Relaxed structures: TiAu2

In TiAu2, one Ti atom in 9 was replaced by Mg, Pb or Bi. All runs used one cell of 27 atoms, in which the atoms and the lattice relaxed.

Mg substituting for Ti in TiAu2 (I4/mmm), 1 in 9, spin-polarized, relaxed in r2SCAN:
{"group": "I4/mmm", "cell": {"a": 10.319, "c": 8.565}, "sites": [["Au", "4e", 0, 0, 0.3363], ["Au", "16m", 0.1676, 0.1676, 0.1635], ["Au", "16n", 0, 0.3337, 0.3357], ["Mg", "2a", 0, 0, 0], ["Ti", "8h", 0.1652, 0.1652, 0.5], ["Ti", "8i", 0, 0.3314, 0]]}

Mg substituting for Ti in TiAu2 (I4/mmm), 1 in 9, spin-polarized, relaxed in PBEsol:
{"group": "I4/mmm", "cell": {"a": 10.255, "c": 8.469}, "sites": [["Au", "4e", 0, 0, 0.3371], ["Au", "16m", 0.1681, 0.1681, 0.1644], ["Au", "16n", 0, 0.3326, 0.3352], ["Mg", "2a", 0, 0, 0], ["Ti", "8h", 0.1664, 0.1664, 0.5], ["Ti", "8i", 0, 0.3314, 0]]}

Pb substituting for Ti in TiAu2 (I4/mmm), 1 in 9, spin-polarized, relaxed in r2SCAN:
{"group": "I4/mmm", "cell": {"a": 10.431, "c": 8.621}, "sites": [["Au", "4e", 0, 0, 0.341], ["Au", "16m", 0.1718, 0.1718, 0.1639], ["Au", "16n", 0, 0.3294, 0.3337], ["Pb", "2a", 0, 0, 0], ["Ti", "8h", 0.1663, 0.1663, 0.5], ["Ti", "8i", 0, 0.342, 0]]}

Pb substituting for Ti in TiAu2 (I4/mmm), 1 in 9, spin-polarized, relaxed in PBEsol:
{"group": "I4/mmm", "cell": {"a": 10.355, "c": 8.515}, "sites": [["Au", "4e", 0, 0, 0.3407], ["Au", "16m", 0.1715, 0.1715, 0.1656], ["Au", "16n", 0, 0.3313, 0.3342], ["Pb", "2a", 0, 0, 0], ["Ti", "8h", 0.1663, 0.1663, 0.5], ["Ti", "8i", 0, 0.3369, 0]]}

Bi substituting for Ti in TiAu2 (I4/mmm), 1 in 9, spin-polarized, relaxed in r2SCAN:
{"group": "I4/mmm", "cell": {"a": 10.433, "c": 8.638}, "sites": [["Au", "4e", 0, 0, 0.3414], ["Au", "16m", 0.1719, 0.1719, 0.1645], ["Au", "16n", 0, 0.3296, 0.3337], ["Bi", "2a", 0, 0, 0], ["Ti", "8h", 0.1663, 0.1663, 0.5], ["Ti", "8i", 0, 0.3424, 0]]}

Bi substituting for Ti in TiAu2 (I4/mmm), 1 in 9, spin-polarized, relaxed in PBEsol:
{"group": "I4/mmm", "cell": {"a": 10.362, "c": 8.53}, "sites": [["Au", "4e", 0, 0, 0.3409], ["Au", "16m", 0.1718, 0.1718, 0.1657], ["Au", "16n", 0, 0.3309, 0.3338], ["Bi", "2a", 0, 0, 0], ["Ti", "8h", 0.1663, 0.1663, 0.5], ["Ti", "8i", 0, 0.3389, 0]]}
